Relaxed structures: Ga7Al7O13F

A second F atom was put on O sites at different distances from the first, in F-doped GaAlO2. All runs used one cell of 28 atoms, in which the atoms and the lattice relaxed.

Ga7Al7O13F (R3), relaxed in r2SCAN:
{"group": "R3", "cell": {"a": 7.426, "c": 18.693}, "sites": [["Al", "3a", 0, 0, 0.5003], ["Al", "9b", 0.0491, 0.8013, 0.1715], ["Al", "9b", 0.1393, 0.427, 0.4979], ["F", "3a", 0, 0, 0.1162], ["Ga", "3a", 0, 0, 0.9856], ["Ga", "9b", 0.0479, 0.8106, 0.6678], ["Ga", "9b", 0.1441, 0.4289, 0.0019], ["O", "3a", 0, 0, 0.8827], ["O", "9b", 0.0478, 0.8062, 0.7804], ["O", "9b", 0.0535, 0.8146, 0.5534], ["O", "9b", 0.1448, 0.4256, 0.1143], ["O", "9b", 0.1452, 0.4312, 0.8846]]}

Ga7Al7O13F (R3), relaxed in PBEsol:
{"group": "R3", "cell": {"a": 7.447, "c": 18.72}, "sites": [["Al", "3a", 0, 0, 0.4997], ["Al", "9b", 0.0456, 0.2397, 0.1688], ["Al", "9b", 0.1346, 0.7158, 0.4951], ["F", "3a", 0, 0, 0.8842], ["Ga", "3a", 0, 0, 0.0142], ["Ga", "9b", 0.0487, 0.2377, 0.6649], ["Ga", "9b", 0.1443, 0.715, 0.9989], ["O", "3a", 0, 0, 0.1173], ["O", "9b", 0.0473, 0.2355, 0.7819], ["O", "9b", 0.0526, 0.241, 0.5524], ["O", "9b", 0.1394, 0.7145, 0.8863], ["O", "9b", 0.1483, 0.7205, 0.1131]]}

Ga7Al7O12F2 (P-1), close pair, relaxed in r2SCAN:
{"group": "P-1", "cell": {"a": 7.44, "b": 7.449, "c": 7.75, "alpha": 90.0, "beta": 118.68, "gamma": 119.87}, "sites": [["Al", "1b", 0, 0, 0.5], ["Al", "2i", 0.1512, 0.7156, 0.5065], ["Al", "2i", 0.2658, 0.4193, 0.4982], ["Al", "2i", 0.4424, 0.1418, 0.5214], ["F", "2i", 0.3813, 0.342, 0.3535], ["Ga", "1c", 0, 0.5, 0], ["Ga", "2i", 0.1028, 0.1943, 0.9491], ["Ga", "2i", 0.2869, 0.933, 0.9942], ["Ga", "2i", 0.4155, 0.6335, 0.9839], ["O", "2i", 0.061, 0.8172, 0.6563], ["O", "2i", 0.0968, 0.9053, 0.3522], ["O", "2i", 0.1942, 0.5239, 0.6544], ["O", "2i", 0.2368, 0.6114, 0.3531], ["O", "2i", 0.3371, 0.2437, 0.6434], ["O", "2i", 0.4875, 0.9495, 0.6541]]}

Ga7Al7O12F2 (P-1), close pair, relaxed in PBEsol:
{"group": "P-1", "cell": {"a": 7.464, "b": 7.469, "c": 7.753, "alpha": 61.35, "beta": 61.24, "gamma": 60.1}, "sites": [["Al", "1b", 0, 0, 0.5], ["Al", "2i", 0.1441, 0.2847, 0.5066], ["Al", "2i", 0.2672, 0.5803, 0.4986], ["Al", "2i", 0.421, 0.858, 0.5215], ["F", "2i", 0.4724, 0.3412, 0.6475], ["Ga", "1e", 0.5, 0.5, 0], ["Ga", "2i", 0.0701, 0.6355, 0.0114], ["Ga", "2i", 0.2087, 0.9331, 0.0038], ["Ga", "2i", 0.3457, 0.1953, 0.0493], ["O", "2i", 0.0393, 0.4759, 0.6552], ["O", "2i", 0.0956, 0.8176, 0.3433], ["O", "2i", 0.1931, 0.7553, 0.6457], ["O", "2i", 0.2447, 0.0941, 0.3526], ["O", "2i", 0.3332, 0.0503, 0.6552], ["O", "2i", 0.3839, 0.3888, 0.3523]]}

Ga7Al7O12F2 (P-1), middle pair, relaxed in r2SCAN:
{"group": "P-1", "cell": {"a": 7.427, "b": 7.434, "c": 7.75, "alpha": 118.62, "beta": 90.25, "gamma": 119.64}, "sites": [["Al", "1b", 0, 0, 0.5], ["Al", "2i", 0.1577, 0.4564, 0.5225], ["Al", "2i", 0.2899, 0.8476, 0.4851], ["Al", "2i", 0.4217, 0.28, 0.4991], ["F", "2i", 0.1005, 0.9102, 0.6514], ["Ga", "1d", 0.5, 0, 0], ["Ga", "2i", 0.0689, 0.7155, 0.0086], ["Ga", "2i", 0.2277, 0.1763, 0.0506], ["Ga", "2i", 0.3697, 0.5882, 0.0151], ["O", "2i", 0.0487, 0.5215, 0.3535], ["O", "2i", 0.1812, 0.9416, 0.3489], ["O", "2i", 0.2332, 0.332, 0.6448], ["O", "2i", 0.3293, 0.3787, 0.3519], ["O", "2i", 0.3923, 0.7791, 0.6551], ["O", "2i", 0.4817, 0.8074, 0.3458]]}

Ga7Al7O12F2 (P-1), middle pair, relaxed in PBEsol:
{"group": "P-1", "cell": {"a": 7.453, "b": 7.455, "c": 7.749, "alpha": 90.23, "beta": 118.67, "gamma": 119.7}, "sites": [["Al", "1e", 0.5, 0.5, 0], ["Al", "2i", 0.0439, 0.3422, 0.9776], ["Al", "2i", 0.2198, 0.0778, 0.0005], ["Al", "2i", 0.348, 0.7903, 0.9847], ["F", "2i", 0.4094, 0.5993, 0.1526], ["Ga", "1f", 0.5, 0, 0.5], ["Ga", "2i", 0.0831, 0.866, 0.5099], ["Ga", "2i", 0.214, 0.5688, 0.5045], ["Ga", "2i", 0.3249, 0.2719, 0.4509], ["O", "2i", 0.0205, 0.5482, 0.8522], ["O", "2i", 0.1214, 0.1709, 0.1477], ["O", "2i", 0.1664, 0.2659, 0.8526], ["O", "2i", 0.28, 0.8924, 0.1559], ["O", "2i", 0.3068, 0.9816, 0.8449], ["O", "2i", 0.442, 0.681, 0.8492]]}

Ga7Al7O12F2 (R-3), far pair, relaxed in r2SCAN:
{"group": "R-3", "cell": {"a": 7.452, "c": 19.164}, "sites": [["Al", "3b", 0, 0, 0.5], ["Al", "18f", 0.046, 0.2489, 0.1726], ["F", "6c", 0, 0, 0.1155], ["Ga", "3a", 0, 0, 0], ["Ga", "18f", 0.0503, 0.2358, 0.664], ["O", "18f", 0.0453, 0.2355, 0.7843], ["O", "18f", 0.0584, 0.2408, 0.5521]]}

Ga7Al7O12F2 (R-3), far pair, relaxed in PBEsol:
{"group": "R-3", "cell": {"a": 7.475, "c": 19.171}, "sites": [["Al", "3b", 0, 0, 0.5], ["Al", "18f", 0.0462, 0.7971, 0.1727], ["F", "6c", 0, 0, 0.1156], ["Ga", "3a", 0, 0, 0], ["Ga", "18f", 0.0506, 0.8146, 0.6647], ["O", "18f", 0.0456, 0.8098, 0.7839], ["O", "18f", 0.0589, 0.8179, 0.5522]]}
